Computed properties of Ru2NbCN2 (Pm)

This crystal was modelled from Ta2NbCN2 (Pm; itself made from TaN by substitution) by replacing Ta by Ru.

Method
We optimised the atoms and lattice with plane-wave PBEsol in Quantum ESPRESSO, keeping the symmetry. For comparison we relaxed it with the machine-learned potential MACE-MPA-0 and rVV10 (our DFT code).

Computing times, on virtual CPUs of a shared Intel Xeon (Granite Rapids) server
Method | k-points | One run
PBEsol (Quantum ESPRESSO) | 8×12×8 | 2.6 min on 8 CPUs
rVV10 (our DFT code) | 8×12×8 | not given
r2SCAN (VASP) | 8×12×8 | not given
MACE-MPA-0 | n/a | 1.2 s on 1 CPU
One run is the wall time to compute the 6-atom cell from scratch, at fixed geometry with those k-points, plus any analysis of its bands, orbitals and charges, which differs between methods.

A machine-learned potential finds that this structure, once disturbed, distorts and gains at least 153 meV per atom. The density of states is a broadened average over interpolated bands, and can be 20% or more from the value at the Fermi level itself. The formation energy's elemental references include diamond-cubic C.

Structure
The crystal is monoclinic (Pm). Its primitive cell in POSCAR format:
Ru2NbCN2
1.0
5.1695 0 0.3401
0 2.8452 0
-2.2892 0 4.2122
C N Nb Ru
1 2 1 2
Direct
0.0066 0 0.3857
0.3577 0 0.0086
0.6153 0 0.6185
0.335 0.5 0.6734
0.9761 0 0.9777
0.7092 0.5 0.3361

Properties
Property | PBEsol | MACE-MPA-0 | rVV10
Formation energy (eV/atom) | −0.009 | 0.014 | 0.059
Volume per atom (Å³) | 10.69 | 10.85 | 11.44
Density of states at E_F (states/eV per atom) | 0.70 | n/a | 0.75

It has no band gap in PBEsol, and the states at the Fermi level are mainly Ru d.

Stability
At 0 K, MACE-MPA-0 finds it unstable against strain.